Crystal record: Al3S2 (R32)

This crystal was modelled from Ni3S2 (R32) by replacing Ni by Al.

Structure relaxed by PBEsol in our DFT code. Relaxed separately: the machine-learned potential SevenNet-l3i5 and PBE (VASP).

Computing times, on virtual CPUs of a shared Intel Xeon (Granite Rapids) server
Method | k-points | One run
PBEsol (our DFT code) | 9×9×9 | 35 s on 1 CPU
PBE (VASP) | 9×9×9 | not given
SCAN (GPAW) | 9×9×9 | not given
SevenNet-l3i5 | n/a | under 1 s on 1 CPU
One run is the wall time to compute the 5-atom cell from scratch, at fixed geometry with those k-points, plus any analysis of its bands, orbitals and charges, which differs between methods.

An atom moved by 1.0 Å as the cell relaxed, so its bonds may not be those that it was built with. The cell's proportions changed by 24% as it relaxed. A machine-learned potential finds that this structure, once disturbed, distorts and gains at least 310 meV per atom. The density of states is a broadened average over interpolated bands, and can be 20% or more from the value at the Fermi level itself. The formation energy's elemental references include the S8 molecule.

Method | Formation energy (eV/atom) | Volume per atom (Å³) | Density of states at E_F (states/eV per atom) | Highest phonon at Γ (cm⁻¹)
PBEsol | −0.105 | 24.03 | 0.37 | 341
SevenNet-l3i5 | −0.084 | 24.45 | n/a | 342
PBE | −0.125 | 24.85 | 0.37 | n/a

It has no band gap in PBEsol, and the states at the Fermi level are mainly Al p and S p.

At 0 K, PBEsol finds almost no stiffness against one strain.

The crystal is trigonal (R32). Its primitive cell in extended XYZ format, in Å:
5
Lattice="3.7262 2.1513 2.4985 -3.7262 2.1513 2.4985 0 -4.3026 2.4985" pbc="T T T"
S 0 0 1.846
S 0 0 5.649
Al -2.941 0 3.748
Al 1.47 -2.547 3.748
Al 1.47 2.547 3.748